Relaxed structures: LiGaMo2O8

One point defect at a time was put into LiGaMo2O8: O vacancy (site 4 of 8); O vacancy (site 6 of 8). The perfect cell has 24 atoms. Its lattice was held, and the atoms relaxed.

LiGaMo2O8 (P-1), relaxed in PBEsol:
{"group": "P-1", "cell": {"a": 6.72, "b": 7.155, "c": 7.193, "alpha": 90.74, "beta": 110.31, "gamma": 105.49}, "sites": [["Ga", "2i", 0.4005, 0.0989, 0.3197], ["Li", "2i", 0.2285, 0.5534, 0.7464], ["Mo", "2i", 0.1806, 0.0392, 0.7774], ["Mo", "2i", 0.3353, 0.5763, 0.2928], ["O", "2i", 0.092, 0.4823, 0.3328], ["O", "2i", 0.1121, 0.0462, 0.354], ["O", "2i", 0.2369, 0.0507, 0.0363], ["O", "2i", 0.2581, 0.5712, 0.039], ["O", "2i", 0.2882, 0.2772, 0.7322], ["O", "2i", 0.3162, 0.871, 0.7298], ["O", "2i", 0.4151, 0.842, 0.3859], ["O", "2i", 0.4802, 0.3806, 0.3543]]}

LiGaMo2O8 (P-1), relaxed in r2SCAN+rVV10:
{"group": "P-1", "cell": {"a": 6.711, "b": 7.082, "c": 7.123, "alpha": 90.71, "beta": 105.81, "gamma": 110.31}, "sites": [["Ga", "2i", 0.3985, 0.319, 0.0982], ["Li", "2i", 0.2265, 0.7369, 0.5526], ["Mo", "2i", 0.1797, 0.7725, 0.0384], ["Mo", "2i", 0.3306, 0.2889, 0.5739], ["O", "2i", 0.0935, 0.3411, 0.4797], ["O", "2i", 0.1148, 0.3638, 0.0451], ["O", "2i", 0.2293, 0.0339, 0.0448], ["O", "2i", 0.2454, 0.0313, 0.5669], ["O", "2i", 0.2939, 0.7371, 0.2802], ["O", "2i", 0.3175, 0.7305, 0.8692], ["O", "2i", 0.4138, 0.3835, 0.8413], ["O", "2i", 0.4763, 0.3492, 0.3791]]}

A neutral O vacancy (site 4 of 8) in LiGaMo2O8 (P-1), 24-atom cell, relaxed in PBEsol:
23
Lattice="6.7196 -0.0539 0.0423 -1.8557 6.9101 0.0151 -2.5457 -0.795 6.6804" pbc="T T T"
O 1.269 0.442 0.1
O 0.634 3.863 0.491
Mo 3.096 6.329 1.502
O 3.605 0.595 1.691
Li 3.758 2.769 1.777
Ga 1.62 0.375 1.929
O 2.737 4.662 1.91
Mo 0.469 3.753 2.203
O -0.277 -0.008 2.288
O -1.125 3.151 2.419
O 1.565 2.145 2.552
O 0.218 5.6 2.707
O 2.526 6.237 4.215
O 0.92 3.754 4.305
O 3.554 2.559 4.534
Ga 0.556 6.307 4.616
O -0.209 1.334 4.754
Mo 1.876 2.246 4.797
O -1.431 5.426 4.86
Li -1.372 3.247 5.049
Mo -0.847 -0.279 5.065
O 1.722 2.077 6.503
O 0.884 5.577 6.456

A neutral O vacancy (site 4 of 8) in LiGaMo2O8 (P-1), 24-atom cell, relaxed in r2SCAN+rVV10:
23
Lattice="6.7102 -0.0697 0.0584 -1.8696 6.8728 0.0084 -2.5235 -0.7859 6.5702" pbc="T T T"
O 1.224 0.411 0.082
O 0.612 3.85 0.439
Mo 3.074 6.277 1.517
O 3.593 0.585 1.649
Li 3.732 2.731 1.822
Ga 1.614 0.362 1.89
O 2.721 4.604 1.892
Mo 0.46 3.716 2.149
O -0.276 -0.011 2.311
O -1.123 3.106 2.388
O 1.565 2.126 2.489
O 0.207 5.569 2.655
O 2.508 6.204 4.107
O 0.918 3.742 4.249
O 3.57 2.561 4.429
Ga 0.551 6.232 4.549
O -0.219 1.359 4.714
Mo 1.905 2.238 4.746
O -1.418 5.401 4.782
Mo -0.834 -0.269 4.95
Li -1.341 3.234 4.946
O 0.913 5.534 6.368
O 1.773 2.083 6.451

A neutral O vacancy (site 6 of 8) in LiGaMo2O8 (P-1), 24-atom cell, relaxed in PBEsol:
23
Lattice="6.7196 -0.0539 0.0423 -1.8557 6.9101 0.0151 -2.5457 -0.795 6.6804" pbc="T T T"
O 1.36 0.266 0.232
O 0.727 3.808 0.273
Mo 3.049 6.356 1.567
O 3.642 0.694 1.828
Li 3.901 2.856 1.766
O 2.685 4.649 1.94
Mo 0.526 3.78 1.981
Ga 1.588 0.678 2.143
O -0.969 2.974 2.245
O -0.326 -0.021 2.341
O 0.221 5.544 2.581
O 2.03 0.606 4.153
O 0.788 3.74 4.232
O 3.462 2.94 4.416
O 2.503 6.085 4.374
Ga 0.58 5.668 4.545
Mo 1.891 2.341 4.798
O -1.38 5.403 4.872
O -0.418 1.322 4.96
Li -1.403 3.167 5.009
Mo -0.859 -0.357 5.196
O 1.79 2.288 6.504
O 0.808 5.621 6.504

A neutral O vacancy (site 6 of 8) in LiGaMo2O8 (P-1), 24-atom cell, relaxed in r2SCAN+rVV10:
23
Lattice="6.7102 -0.0697 0.0584 -1.8696 6.8728 0.0084 -2.5235 -0.7859 6.5702" pbc="T T T"
O 1.321 0.23 0.223
O 0.682 3.74 0.218
Mo 3.024 6.322 1.582
O 3.626 0.708 1.804
Li 3.879 2.841 1.811
Mo 0.505 3.72 1.924
O 2.669 4.604 1.889
Ga 1.603 0.599 2.111
O -0.98 2.926 2.263
O -0.323 -0.019 2.361
O 0.223 5.513 2.527
O 2.031 0.606 4.096
O 0.784 3.725 4.203
O 3.464 2.943 4.301
O 2.494 6.06 4.25
Ga 0.581 5.639 4.475
Mo 1.91 2.343 4.744
O -1.375 5.363 4.792
O -0.392 1.322 4.906
Li -1.377 3.158 4.853
Mo -0.842 -0.357 5.086
O 1.849 2.29 6.448
O 0.831 5.624 6.417
